Relaxed structures: HfVSn2S8

Biaxial strain was applied to HfVSn2S8 in the (0001) plane. Positive strain is tensile. The atoms and the rest of the lattice relaxed, so that the only stress is the imposed one.

HfVSn2S8 (P3m1), spin-polarized, unstable to distortion according to a learned potential, relaxed in rev-vdW-DF2 (VASP):
{"group": "P3m1", "cell": {"a": 3.579, "c": 23.114}, "sites": [["Hf", "1a", 0, 0, 0.7577], ["S", "1b", "1/3", "2/3", 0.0549], ["S", "1b", "1/3", "2/3", 0.3074], ["S", "1b", "1/3", "2/3", 0.5673], ["S", "1b", "1/3", "2/3", 0.8212], ["S", "1c", "2/3", "1/3", 0.1759], ["S", "1c", "2/3", "1/3", 0.4359], ["S", "1c", "2/3", "1/3", 0.6941], ["S", "1c", "2/3", "1/3", 0.9433], ["Sn", "1a", 0, 0, 0.2416], ["Sn", "1a", 0, 0, 0.5016], ["V", "1a", 0, 0, 0.9991]]}

HfVSn2S8 (P3m1), -0.5% biaxial strain in the (0001) plane, spin-polarized, relaxed in rev-vdW-DF2 (VASP):
{"group": "P3m1", "cell": {"a": 3.561, "c": 23.193}, "sites": [["Hf", "1a", 0, 0, 0.7575], ["S", "1b", "1/3", "2/3", 0.055], ["S", "1b", "1/3", "2/3", 0.3077], ["S", "1b", "1/3", "2/3", 0.5675], ["S", "1b", "1/3", "2/3", 0.8212], ["S", "1c", "2/3", "1/3", 0.1761], ["S", "1c", "2/3", "1/3", 0.4359], ["S", "1c", "2/3", "1/3", 0.6938], ["S", "1c", "2/3", "1/3", 0.9429], ["Sn", "1a", 0, 0, 0.2419], ["Sn", "1a", 0, 0, 0.5017], ["V", "1a", 0, 0, 0.9989]]}

HfVSn2S8 (P3m1), -0.5% biaxial strain in the (0001) plane, spin-polarized, relaxed in r2SCAN+D3(BJ) (GPAW):
{"group": "P3m1", "cell": {"a": 3.56, "c": 23.323}, "sites": [["Hf", "1a", 0, 0, 0.7573], ["S", "1b", "1/3", "2/3", 0.0548], ["S", "1b", "1/3", "2/3", 0.3063], ["S", "1b", "1/3", "2/3", 0.5654], ["S", "1b", "1/3", "2/3", 0.8202], ["S", "1c", "2/3", "1/3", 0.1781], ["S", "1c", "2/3", "1/3", 0.4372], ["S", "1c", "2/3", "1/3", 0.6943], ["S", "1c", "2/3", "1/3", 0.9436], ["Sn", "1a", 0, 0, 0.2422], ["Sn", "1a", 0, 0, 0.5013], ["V", "1a", 0, 0, 0.9993]]}

HfVSn2S8 (P3m1), +0.5% biaxial strain in the (0001) plane, spin-polarized, relaxed in rev-vdW-DF2 (VASP):
{"group": "P3m1", "cell": {"a": 3.597, "c": 23.019}, "sites": [["Hf", "1a", 0, 0, 0.7578], ["S", "1b", "1/3", "2/3", 0.055], ["S", "1b", "1/3", "2/3", 0.3072], ["S", "1b", "1/3", "2/3", 0.5672], ["S", "1b", "1/3", "2/3", 0.8213], ["S", "1c", "2/3", "1/3", 0.1757], ["S", "1c", "2/3", "1/3", 0.4356], ["S", "1c", "2/3", "1/3", 0.6943], ["S", "1c", "2/3", "1/3", 0.9437], ["Sn", "1a", 0, 0, 0.2414], ["Sn", "1a", 0, 0, 0.5014], ["V", "1a", 0, 0, 0.9993]]}

HfVSn2S8 (P3m1), +0.5% biaxial strain in the (0001) plane, spin-polarized, relaxed in r2SCAN+D3(BJ) (GPAW):
{"group": "P3m1", "cell": {"a": 3.595, "c": 23.118}, "sites": [["Hf", "1a", 0, 0, 0.7578], ["S", "1b", "1/3", "2/3", 0.0546], ["S", "1b", "1/3", "2/3", 0.3057], ["S", "1b", "1/3", "2/3", 0.5652], ["S", "1b", "1/3", "2/3", 0.8206], ["S", "1c", "2/3", "1/3", 0.1774], ["S", "1c", "2/3", "1/3", 0.4369], ["S", "1c", "2/3", "1/3", 0.695], ["S", "1c", "2/3", "1/3", 0.9447], ["Sn", "1a", 0, 0, 0.2415], ["Sn", "1a", 0, 0, 0.501], ["V", "1a", 0, 0, 0.9997]]}

HfVSn2S8 (P3m1), +1% biaxial strain in the (0001) plane, spin-polarized, relaxed in rev-vdW-DF2 (VASP):
{"group": "P3m1", "cell": {"a": 3.615, "c": 22.921}, "sites": [["Hf", "1a", 0, 0, 0.758], ["S", "1b", "1/3", "2/3", 0.055], ["S", "1b", "1/3", "2/3", 0.307], ["S", "1b", "1/3", "2/3", 0.567], ["S", "1b", "1/3", "2/3", 0.8214], ["S", "1c", "2/3", "1/3", 0.1754], ["S", "1c", "2/3", "1/3", 0.4355], ["S", "1c", "2/3", "1/3", 0.6946], ["S", "1c", "2/3", "1/3", 0.9441], ["Sn", "1a", 0, 0, 0.2412], ["Sn", "1a", 0, 0, 0.5012], ["V", "1a", 0, 0, 0.9995]]}

HfVSn2S8 (P3m1), +1% biaxial strain in the (0001) plane, spin-polarized, relaxed in r2SCAN+D3(BJ) (GPAW):
{"group": "P3m1", "cell": {"a": 3.613, "c": 23.029}, "sites": [["Hf", "1a", 0, 0, 0.7581], ["S", "1b", "1/3", "2/3", 0.0545], ["S", "1b", "1/3", "2/3", 0.3054], ["S", "1b", "1/3", "2/3", 0.565], ["S", "1b", "1/3", "2/3", 0.8208], ["S", "1c", "2/3", "1/3", 0.1771], ["S", "1c", "2/3", "1/3", 0.4368], ["S", "1c", "2/3", "1/3", 0.6953], ["S", "1c", "2/3", "1/3", 0.9451], ["Sn", "1a", 0, 0, 0.2412], ["Sn", "1a", 0, 0, 0.5009], ["V", "1a", 0, 0, 0.9998]]}

HfVSn2S8 (P3m1), +1% biaxial strain in the (0001) plane, other dimensions held, spin-polarized, relaxed in rev-vdW-DF2 (VASP):
{"group": "P3m1", "cell": {"a": 3.615, "c": 23.113}, "sites": [["Hf", "1a", 0, 0, 0.7581], ["S", "1b", "1/3", "2/3", 0.0544], ["S", "1b", "1/3", "2/3", 0.3064], ["S", "1b", "1/3", "2/3", 0.5668], ["S", "1b", "1/3", "2/3", 0.821], ["S", "1c", "2/3", "1/3", 0.1757], ["S", "1c", "2/3", "1/3", 0.4362], ["S", "1c", "2/3", "1/3", 0.6952], ["S", "1c", "2/3", "1/3", 0.9443], ["Sn", "1a", 0, 0, 0.241], ["Sn", "1a", 0, 0, 0.5015], ["V", "1a", 0, 0, 0.9993]]}

HfVSn2S8 (P3m1), +1% biaxial strain in the (0001) plane, other dimensions held, spin-polarized, relaxed in r2SCAN+D3(BJ) (GPAW):
{"group": "P3m1", "cell": {"a": 3.613, "c": 23.217}, "sites": [["Hf", "1a", 0, 0, 0.7582], ["S", "1b", "1/3", "2/3", 0.054], ["S", "1b", "1/3", "2/3", 0.3048], ["S", "1b", "1/3", "2/3", 0.5646], ["S", "1b", "1/3", "2/3", 0.8204], ["S", "1c", "2/3", "1/3", 0.1775], ["S", "1c", "2/3", "1/3", 0.4373], ["S", "1c", "2/3", "1/3", 0.6959], ["S", "1c", "2/3", "1/3", 0.9454], ["Sn", "1a", 0, 0, 0.2411], ["Sn", "1a", 0, 0, 0.501], ["V", "1a", 0, 0, 0.9997]]}
